Relaxed structures: HfTaN2

Superlattices of HfTaN2 and TiTaN2 were built with (10-10) interfaces. Each has n planes of Hf and then n of Ti, and n was varied. Each stands free: its atoms and lattice relaxed, so the two kinds of layer share one in-plane lattice. The two pure crystals are given unstrained, in the same structure.

HfTiTa2N4 (Pmm2), 2 + 2 superlattice, relaxed in PBE (VASP):
{"group": "Pmm2", "cell": {"a": 3.011, "b": 5.474, "c": 10.406}, "sites": [["Hf", "1b", 0, 0.5, 0.8394], ["Hf", "1d", 0.5, 0.5, 0.5759], ["N", "2g", 0, 0.2448, 0.6665], ["N", "2g", 0, 0.2498, 0.1671], ["N", "2h", 0.5, 0.2458, 0.9203], ["N", "2h", 0.5, 0.2471, 0.4127], ["Ta", "1a", 0, 0, 0.0024], ["Ta", "1a", 0, 0, 0.4976], ["Ta", "1c", 0.5, 0, 0.2497], ["Ta", "1c", 0.5, 0, 0.7502], ["Ti", "1b", 0, 0.5, 0.3264], ["Ti", "1d", 0.5, 0.5, 0.0919]]}

TiTaN2 (P-6m2), relaxed in PBE (VASP):
{"group": "P-6m2", "cell": {"a": 2.965, "c": 5.369}, "sites": [["N", "2i", "2/3", "1/3", 0.253], ["Ta", "1a", 0, 0, 0], ["Ti", "1d", "1/3", "2/3", 0.5]]}
